Relaxed structures: LiTi3S6

One point defect at a time was put into LiTi3S6: Li vacancy; Li-on-S antisite (site 3 of 3). The perfect cell has 40 atoms. Its lattice was held, and the atoms relaxed.

A neutral Li vacancy in LiTi3S6 (P-3m1), 40-atom cell, relaxed in PBE+D3(BJ) (VASP):
{"group": "P-3m1", "cell": {"a": 6.729, "c": 17.144}, "sites": [["Li", "3f", 0, 0.5, 0.5], ["S", "2d", "1/3", "2/3", 0.2386], ["S", "2d", "1/3", "2/3", 0.5915], ["S", "2d", "1/3", "2/3", 0.9167], ["S", "6i", 0.1662, 0.3325, 0.4088], ["S", "6i", 0.1664, 0.3328, 0.7598], ["S", "6i", 0.1666, 0.3333, 0.0833], ["Ti", "1a", 0, 0, 0], ["Ti", "2c", 0, 0, 0.3229], ["Ti", "3e", 0, 0.5, 0], ["Ti", "6i", 0.0028, 0.5014, 0.3211]]}

A neutral Li-on-S antisite (site 3 of 3) in LiTi3S6 (P-3m1), 40-atom cell, relaxed in PBE+D3(BJ) (VASP):
{"group": "P3m1", "cell": {"a": 6.729, "c": 17.144}, "sites": [["Li", "1a", 0, 0, 0.463], ["Li", "1b", "1/3", "2/3", 0.4988], ["Li", "3d", 0.3916, 0.1958, 0.5036], ["S", "1a", 0, 0, 0.0816], ["S", "1a", 0, 0, 0.7608], ["S", "1c", "2/3", "1/3", 0.2366], ["S", "1c", "2/3", "1/3", 0.5956], ["S", "1c", "2/3", "1/3", 0.9149], ["S", "3d", 0.0051, 0.5026, 0.7566], ["S", "3d", 0.1623, 0.3247, 0.5835], ["S", "3d", 0.1662, 0.3324, 0.241], ["S", "3d", 0.1669, 0.3338, 0.9151], ["S", "3d", 0.5, 0.0001, 0.0817], ["S", "3d", 0.5004, 0.0009, 0.4099], ["Ti", "1b", "1/3", "2/3", 0.3214], ["Ti", "1b", "1/3", "2/3", 0.6719], ["Ti", "1b", "1/3", "2/3", 0.9985], ["Ti", "3d", 0.3269, 0.1635, 0.6778], ["Ti", "3d", 0.3333, 0.1666, 0.9982], ["Ti", "3d", 0.3426, 0.1713, 0.3182]]}
